Hexagonal Ru6Ge2Si from first principles

This crystal was modelled from Ni6Ge2Si (P-62m) by replacing Ni by Ru.

We optimised the atoms and lattice with plane-wave PBEsol in our DFT code, keeping the symmetry. For comparison we relaxed it with the machine-learned potential PET-OMat-S.

Computing times, on virtual CPUs of a shared AMD EPYC server
Method | k-points | One run
PBEsol (our DFT code) | 5×5×11 | 28 s on 1 CPU
rMS-RPBEl (VASP) | 5×5×11 | not given
PET-OMat-S | n/a | under 1 s on 1 CPU
PBEsol+DMFT (w2dynamics) | 16×8×8 | not given
One run is the wall time to compute the 9-atom cell from scratch, at fixed geometry with those k-points, plus any analysis of its bands, orbitals and charges, which differs between methods. DMFT's k-points and times are for primitive cells, which can have fewer atoms, and one run covers its bands and all the iterations of its loop.

The density of states is a broadened average over interpolated bands, and can be 20% or more from the value at the Fermi level itself.

The crystal is hexagonal (P-62m). Its primitive cell in extended XYZ format, in Å:
9
Lattice="7.0819 0 0 -3.541 6.1331 0 0 0 2.7683" pbc="T T T"
Si 0 0 1.384
Ru 2.092 0 0
Ru 2.495 4.322 0
Ru -1.046 1.811 0
Ru 4.536 0 1.384
Ru 1.273 2.205 1.384
Ru -2.268 3.929 1.384
Ge 0 4.089 0
Ge 3.541 2.044 0

Property | PBEsol | PET-OMat-S
Formation energy (eV/atom) | −0.115 | −0.089
Volume per atom (Å³) | 13.36 | 13.77
Bulk modulus (GPa) | n/a | 236
Density of states at E_F (states/eV per atom) | 1.24 | n/a
Highest phonon at Γ (cm⁻¹) | 353 | 333

It has no band gap in PBEsol, and the states at the Fermi level are mainly Ru d. OptB88-vdW in the program VASP has no result, as it relaxes the parent to another structure. r2SCAN in our DFT code has no result, as it relaxes the parent to another structure. Dynamical mean-field theory (PBEsol+DMFT in w2dynamics; U = 4.7 eV and J = 0.62 eV on Ru d) describes the paramagnet at 600 K. Such results depend on U and J. The paramagnet is a Fermi liquid. It has a mass enhancement of 1.2 and no large unscreened d moment.

At 0 K, PBEsol finds a vibration that is very soft or unstable.